Relaxed structures: NbPdGe

One point defect at a time was put into NbPdGe: Nb-on-Pd antisite; H interstitial. The perfect cell has 27 atoms. Its lattice was held, and the atoms relaxed.

NbPdGe (P-62m), relaxed in r2SCAN:
{"group": "P-62m", "cell": {"a": 6.558, "c": 3.837}, "sites": [["Ge", "1b", 0, 0, 0.5], ["Ge", "2c", "1/3", "2/3", 0], ["Nb", "3g", 0, 0.4132, 0.5], ["Pd", "3f", 0, 0.7443, 0]]}

A neutral Nb-on-Pd antisite in NbPdGe (P-62m), 27-atom cell, relaxed in r2SCAN:
27
Lattice="3.2791 5.6796 -3.8375 3.2791 -5.6796 -3.8375 -6.5582 0 -3.8375" pbc="T T T"
Pd -0.847 -1.482 -9.591
Pd 1.707 -0.008 -9.591
Nb -0.799 1.383 -9.599
Nb -2.67 0.035 -7.76
Nb 1.305 2.329 -7.76
Nb -1.907 3.304 -7.822
Nb 1.408 -2.438 -7.662
Ge 0.078 -0.135 -7.658
Ge -3.223 5.582 -7.704
Nb -1.923 -3.342 -7.591
Nb 3.856 -0.006 -7.591
Ge -3.249 -1.789 -5.777
Pd -4.89 0.068 -5.785
Pd -0.835 1.446 -5.824
Ge -3.26 1.908 -5.801
Ge 3.174 1.919 -5.777
Ge -0.022 3.777 -5.801
Pd 2.386 4.269 -5.785
Pd 2.437 -4.221 -5.666
Ge 0.029 -3.781 -5.699
Ge 3.26 -1.916 -5.699
Pd -0.811 -1.44 -5.719
Pd 1.653 -0.017 -5.719
Nb -2.723 0.061 -3.841
Ge -0.056 0.098 -3.825
Nb 1.309 2.389 -3.841
Nb 1.335 -2.313 -3.715

A neutral Nb-on-Pd antisite in NbPdGe (P-62m), 27-atom cell, relaxed in PBEsol:
27
Lattice="3.2602 5.6468 -3.8093 3.2602 -5.6468 -3.8093 -6.5203 0 -3.8093" pbc="T T T"
Pd -0.837 -1.463 -9.516
Pd 1.685 -0.007 -9.516
Nb -0.793 1.374 -9.537
Nb -1.894 3.28 -7.763
Nb -2.657 0.042 -7.7
Nb 1.292 2.322 -7.7
Ge -3.204 5.549 -7.652
Nb 1.392 -2.412 -7.599
Ge 0.065 -0.112 -7.596
Nb -1.902 -3.328 -7.543
Nb 3.833 -0.017 -7.543
Pd -0.831 1.439 -5.759
Ge -3.24 1.9 -5.754
Ge -0.025 3.755 -5.754
Ge 0.028 -3.764 -5.654
Ge 3.246 -1.906 -5.654
Ge -3.229 -1.782 -5.743
Pd -0.806 -1.431 -5.68
Pd 1.642 -0.018 -5.68
Pd -4.861 0.065 -5.744
Ge 3.158 1.906 -5.743
Pd 2.374 4.242 -5.744
Pd 2.425 -4.201 -5.636
Nb -2.716 0.051 -3.809
Ge -0.049 0.084 -3.797
Nb 1.314 2.378 -3.809
Nb 1.329 -2.303 -3.695

A neutral H interstitial in NbPdGe (P-62m), 27-atom cell, relaxed in r2SCAN:
28
Lattice="3.2791 5.6796 -3.8375 3.2791 -5.6796 -3.8375 -6.5582 0 -3.8375" pbc="T T T"
Pd -0.771 -1.45 -9.6
Pd 1.74 0.017 -9.591
Pd -0.789 1.459 -9.568
Ge -3.219 -5.653 -7.654
Nb 1.426 -2.369 -7.691
Nb -2.653 -0.043 -7.673
Ge 0.086 -0.029 -7.693
Nb 3.931 0.009 -7.699
Nb 1.435 2.353 -7.669
Nb -1.884 3.368 -7.676
Nb -1.894 -3.28 -7.648
Ge 3.365 -1.9 -5.806
Pd 1.758 0.018 -5.831
Pd -0.788 1.46 -5.827
Ge -3.224 1.907 -5.764
Ge 3.352 1.908 -5.763
Ge 0.065 3.798 -5.77
Pd 2.488 -4.203 -5.711
Ge 0.059 -3.754 -5.742
Ge -3.194 -1.889 -5.693
Pd -0.75 -1.422 -5.732
Pd -4.822 0.045 -5.683
Nb 1.405 2.369 -3.873
Nb 1.466 -2.26 -3.82
H 2.145 -0.521 -3.835
Nb -2.669 0.03 -3.815
Ge -0.022 0.1 -3.838
Pd -0.759 -1.427 -1.938

A neutral H interstitial in NbPdGe (P-62m), 27-atom cell, relaxed in PBEsol:
28
Lattice="3.2602 5.6468 -3.8093 3.2602 -5.6468 -3.8093 -6.5203 0 -3.8093" pbc="T T T"
Pd -0.762 -1.437 -9.53
Pd 1.727 0.014 -9.517
Pd -0.777 1.451 -9.507
Ge -3.195 -5.623 -7.601
Nb -1.863 -3.272 -7.596
Nb 1.419 -2.346 -7.63
Nb -2.63 -0.026 -7.619
Ge 0.082 -0.015 -7.634
Nb 3.904 0.005 -7.638
Nb 1.426 2.348 -7.615
Nb -1.862 3.34 -7.621
Ge 3.346 -1.888 -5.751
Pd 1.743 0.017 -5.776
Pd -0.777 1.449 -5.766
Pd 2.479 -4.184 -5.676
Ge 0.061 -3.737 -5.698
Ge -3.176 -1.875 -5.668
Pd -0.747 -1.412 -5.698
Pd -4.797 0.037 -5.658
Ge -3.2 1.896 -5.722
Ge 3.332 1.898 -5.721
Ge 0.065 3.775 -5.724
Nb 1.445 -2.262 -3.795
H 2.105 -0.489 -3.816
Nb -2.665 0.027 -3.788
Ge -0.025 0.081 -3.808
Nb 1.401 2.353 -3.836
Pd -0.758 -1.418 -1.913
